Crystal record: Cd2Zn3TeSSe3 (Pm)

This crystal was derived from Cd2Zn3S2Se3 (R3m; itself made from ZnSe by substitution) by replacing 50% of the S by Te in an ordered pattern.

The geometry is from PBEsol (VASP, 450 eV cutoff) under symmetry constraints. Single-point runs followed with the hybrid HSE06 (VASP). Values from the machine-learned potential PET-OMat-S follow a separate relaxation.

Computing times, on virtual CPUs of a shared AMD EPYC server
Method | k-points | One run
PBEsol (VASP) | 5×3×1 | 5.1 min on 2 CPUs
r2SCAN (VASP) | 5×3×1 | 3.3 min on 12 CPUs
HSE06 (VASP) | 3×2×1 | 4.4 min on 16 CPUs
PET-OMat-S | n/a | under 1 s on 1 CPU
One run is the wall time to compute the 20-atom cell from scratch, at fixed geometry with those k-points, plus any analysis of its bands, orbitals and charges, which differs between methods.

Spin-orbit coupling is left out of the properties listed below, though the crystal holds Te. The formation energy's elemental references include the S8 molecule.

The crystal is monoclinic (Pm). Its primitive cell in extended XYZ format, in Å:
20
Lattice="4.1357 0 0 0 -7.1213 -0.0155 0 2.3369 -16.9817" pbc="T T T"
Te 2.068 1.12 -16.238
Te 2.068 -3.534 -12.656
S 0 -2.371 -16.433
S 0 -0.099 -12.561
Zn 0 -6.969 -0.113
Zn 2.068 -3.688 -0.168
Zn 0 -0.061 -10.235
Zn 2.068 -3.547 -10.06
Zn 2.068 -5.954 -3.338
Zn 0 -2.374 -3.293
Se 0 -4.794 -9.425
Se 2.068 -1.172 -9.389
Se 2.068 -5.938 -5.761
Se 0 -2.389 -5.736
Se 0 0.011 -2.552
Se 2.068 -3.586 -2.595
Cd 2.068 0.997 -13.462
Cd 0 -2.263 -13.909
Cd 0 -4.767 -6.801
Cd 2.068 -1.196 -6.764

Method | Band gap (eV) | Formation energy (eV/atom) | Volume per atom (Å³) | Bulk modulus (GPa)
PBEsol | 0.39 | −0.555 | 25.01 | n/a
HSE06 | 1.47 | n/a | n/a | n/a
PET-OMat-S | n/a | −0.609 | 26.46 | 48

In PBEsol the gap is direct in this ordered cell; the valence edge is mainly Te p.

At 0 K, PET-OMat-S finds no imaginary vibration in a supercell of 40 atoms.